Crystal record: FeCo2Ni (R3m)

The starting structure is that of Fe (Fm-3m), with 1/2 of the Fe replaced by Co and 1/4 of the Fe replaced by Ni in one ordered arrangement.

How was it computed?
Structure relaxed by PBEsol in our DFT code. Also run on that structure: r2SCAN (VASP) and LDA (VASP). Relaxed separately: the machine-learned potential PET-OMat-S.

Computing times, on virtual CPUs of a shared AMD EPYC server
Method | k-points | One run
PBEsol (our DFT code) | 18×18×18 | 2.2 min on 4 CPUs
LDA (VASP) | 18×18×18 | not given
r2SCAN (VASP) | 18×18×18 | not given
PET-OMat-S | n/a | under 1 s on 1 CPU
PBEsol+DMFT (w2dynamics) | 16×16×16 | not given
One run is the wall time to compute the 4-atom cell from scratch, at fixed geometry with those k-points, plus any analysis of its bands, orbitals and charges, which differs between methods. DMFT's k-points and times are for primitive cells, which can have fewer atoms, and one run covers its bands and all the iterations of its loop.

The density of states is a broadened average over interpolated bands, and can be 20% or more from the value at the Fermi level itself. Bulk FeCo2Ni was computed with parallel spins. At its relaxed geometry under PBEsol, the lower of two antiparallel starts ends about 35 meV per magnetic atom higher, and no other order was tried. The k-mesh alone can make changes of about 3% in the density of states, so its trend here is hardly resolved.

Where are the atoms?
Trigonal, R3m (No. 160, hexagonal axes), with a = 2.460 Å, c = 24.255 Å
Fe 3a (0, 0, 0.7497)
Co 3a (0, 0, 0.5017), 3a (0, 0, 0.2491)
Ni 3a (0, 0, 0.9994)

What is known of its stability?
At 0 K, PBEsol finds no imaginary vibration at the zone centre. In PBEsol it is unstable against its elements.

What does the calculation predict?
Formation energy (eV/atom): PBEsol gives 0.025, PET-OMat-S gives 0.013
Bulk modulus (GPa): PET-OMat-S gives 171
Density of states within 0.4 eV of E_F (states/eV per atom): PBEsol gives 1.14, r2SCAN gives 0.81, LDA gives 1.38